Relaxed structures: ScTi3

Films of ScTi3 with (001) faces were cut to different thicknesses. Each has the bulk's composition, and bare surfaces. Indices refer to the conventional cell of the ordered crystal (Cmcm). On the hexagonal axes of the simpler crystal in which Sc and Ti aren't told apart, (001) is of the type {0001}. The in-plane lattice was held at the bulk's, and all atoms relaxed.

ScTi3 (Cmcm), relaxed in PBEsol (VASP):
{"group": "Cmcm", "cell": {"a": 5.994, "b": 10.346, "c": 4.652}, "sites": [["Sc", "4c", 0, 0.0871, 0.75], ["Ti", "4c", 0, 0.4179, 0.25], ["Ti", "8g", 0.2395, 0.3321, 0.75]]}

The (001) surface of ScTi3 (Cmcm), 4.7 Å film, relaxed in r2SCAN (VASP):
8
Lattice="6.0709 -0.0002 0 -3.0211 5.2659 0 0 0 15.3261" pbc="T T F"
Sc -2.386 4.898 6.235
Ti 2.121 2.287 6.501
Ti -0.699 2.182 6.845
Ti 0.809 4.787 6.845
Ti 2.241 0.479 8.481
Ti 3.749 3.084 8.481
Ti 0.928 2.978 8.825
Sc 5.436 0.368 9.091

The (001) surface of ScTi3 (Cmcm), 4.7 Å film, relaxed in PBEsol (VASP):
8
Lattice="5.9786 0.0006 0 -2.9744 5.1862 0 0 0 15.3261" pbc="T T F"
Sc -2.328 4.812 6.257
Ti 2.113 2.239 6.528
Ti -0.691 2.148 6.835
Ti 0.797 4.717 6.835
Ti 2.207 0.47 8.491
Ti 3.695 3.039 8.491
Ti 0.891 2.947 8.798
Sc 5.332 0.375 9.069

The (001) surface of ScTi3 (Cmcm), 7.0 Å film, relaxed in r2SCAN (VASP):
12
Lattice="6.0709 -0.0002 0 -3.0211 5.2659 0 0 0 17.6521" pbc="T T F"
Sc -2.299 4.848 6.161
Ti -0.706 2.408 6.634
Ti 0.61 4.68 6.634
Ti 2.411 2.12 6.726
Ti 2.201 0.317 8.826
Sc 5.244 0.479 8.826
Ti 0.888 3.002 8.826
Ti 3.87 3.199 8.826
Ti 2.411 2.12 10.926
Ti -0.706 2.408 11.018
Ti 0.61 4.68 11.018
Sc -2.299 4.848 11.491

The (001) surface of ScTi3 (Cmcm), 7.0 Å film, relaxed in PBEsol (VASP):
12
Lattice="5.9786 0.0006 0 -2.9744 5.1862 0 0 0 17.6521" pbc="T T F"
Sc -2.258 4.771 6.19
Ti 2.305 2.128 6.728
Ti -0.695 2.349 6.66
Ti 0.621 4.621 6.66
Ti 2.213 0.328 8.826
Sc 5.204 0.449 8.826
Ti 0.87 2.959 8.826
Ti 3.821 3.104 8.826
Ti 2.305 2.128 10.925
Ti -0.695 2.349 10.992
Ti 0.621 4.621 10.992
Sc -2.258 4.771 11.462

The (001) surface of ScTi3 (Cmcm), 9.3 Å film, relaxed in r2SCAN (VASP):
16
Lattice="6.0709 -0.0002 0 -3.0211 5.2659 0 0 0 19.9782" pbc="T T F"
Sc -2.274 4.833 6.131
Ti -0.692 2.347 6.618
Ti 0.67 4.698 6.618
Ti 2.204 2.24 6.681
Ti 2.252 0.415 8.681
Ti 3.811 3.105 8.681
Sc 5.292 0.451 8.751
Ti 0.755 3.079 8.852
Ti 2.295 2.187 11.126
Sc -2.242 4.815 11.227
Ti -0.761 2.16 11.297
Ti 0.797 4.851 11.297
Ti 0.846 3.026 13.297
Ti 2.38 0.568 13.361
Ti 3.742 2.919 13.361
Sc 5.324 0.433 13.847

The (001) surface of ScTi3 (Cmcm), 9.3 Å film, relaxed in PBEsol (VASP):
16
Lattice="5.9786 0.0006 0 -2.9744 5.1862 0 0 0 19.9782" pbc="T T F"
Sc -2.245 4.764 6.169
Ti 2.161 2.212 6.704
Ti -0.69 2.304 6.665
Ti 0.662 4.639 6.665
Ti 2.215 0.418 8.685
Ti 3.744 3.058 8.685
Sc 5.211 0.445 8.772
Ti 0.744 3.032 8.868
Ti 2.26 2.154 11.11
Sc -2.207 4.742 11.206
Ti -0.739 2.129 11.293
Ti 0.789 4.769 11.293
Ti 2.342 0.548 13.314
Ti 3.694 2.883 13.314
Ti 0.844 2.975 13.274
Sc 5.25 0.423 13.809
